Tetragonal Ga2Sc2P3N from first principles

Ga2Sc2P3N was built from GaAlN2 (P4/mmm; itself made from AlN by substitution) by replacing Al by Sc, then replacing 75% of the N by P in an ordered pattern.

We optimised the atoms and lattice with plane-wave PBE in VASP, keeping the symmetry. For comparison we relaxed it with the machine-learned potential MACE-MPA-0.

Computing times, on virtual CPUs of a shared server
Method | k-points | One run
PBE (VASP) | 9×9×9 | 2.7 min on 4 CPUs
MACE-MPA-0 | n/a | under 1 s on 1 CPU
One run is the wall time to compute the 8-atom cell from scratch, at fixed geometry with those k-points, plus any analysis of its bands, orbitals and charges, which differs between methods.

A machine-learned potential finds that this structure, once disturbed, distorts and gains at least 6 meV per atom. The density of states is a broadened average over interpolated bands, and can be 20% or more from the value at the Fermi level itself. The formation energy's elemental references include orthorhombic P. A review of the runs doubts the density of states, as the average over energy may be far from the value at the Fermi level itself, and can even change the other way.

Method | Formation energy (eV/atom) | Volume per atom (Å³) | Bulk modulus (GPa) | Density of states within 0.4 eV of E_F (states/eV per atom)
PBE | −0.662 | 16.64 | n/a | 0.22
MACE-MPA-0 | −0.683 | 16.48 | 99 | n/a

It has no band gap in PBE, and the states at the Fermi level are mainly P p and Sc d.

At 0 K, MACE-MPA-0 finds it unstable, with imaginary vibration at the zone centre (down to 108i cm⁻¹).

data_Ga2Sc2P3N
_symmetry_space_group_name_H-M 'I4/mmm'
_symmetry_Int_Tables_number 139
_cell_length_a 4.949
_cell_length_b 4.949
_cell_length_c 10.873
_cell_angle_alpha 90
_cell_angle_beta 90
_cell_angle_gamma 90
loop_
_atom_site_label
_atom_site_fract_x
_atom_site_fract_y
_atom_site_fract_z
P1 0 0.5 0.25
P2 0 0 0.5
N1 0 0 0
Sc1 0 0.5 0
Ga1 0 0 0.1867